CoPd3Si4 (Pm)

This crystal was modelled from CoNi3Si4 (Pm; itself made from NiSi by substitution) by replacing Ni by Pd.

How was it computed?
PBEsol: plane-wave DFT (VASP), gave the structure
MACE-MPA-0: machine-learned potential, relaxed for itself

Computing times, on virtual CPUs of a shared Intel Xeon (Granite Rapids) server
Method | k-points | One run
PBEsol (VASP) | 7×12×7 | 2.3 min on 4 CPUs
MACE-MPA-0 | n/a | under 1 s on 1 CPU
One run is the wall time to compute the 8-atom cell from scratch, at fixed geometry with those k-points, plus any analysis of its bands, orbitals and charges, which differs between methods.

The density of states is a broadened average over interpolated bands, and can be 20% or more from the value at the Fermi level itself. The properties listed below are for a state with no moment on Co.

Where are the atoms?
Monoclinic, Pm (No. 6), with a = 5.469 Å, b = 3.342 Å, c = 6.003 Å, β = 90.3°
Si 1b (0.838, 1/2, 0.591), 1a (0.168, 0, 0.443), 1b (0.298, 1/2, 0.912), 1a (0.688, 0, 0.062)
Co 1a (0.006, 0, 0.807)
Pd 1a (0.509, 0, 0.691), 1b (0.499, 1/2, 0.305), 1b (0.995, 1/2, 0.189)

What does the calculation predict?
Property | PBEsol | MACE-MPA-0
Formation energy (eV/atom) | −0.625 | −0.538
Volume per atom (Å³) | 13.71 | 13.95
Bulk modulus (GPa) | n/a | 156
Density of states at E_F (states/eV per atom) | 0.25 | n/a

It has no band gap in PBEsol.

What is known of its stability?
At 0 K, MACE-MPA-0 finds no imaginary vibration in a supercell of 32 atoms.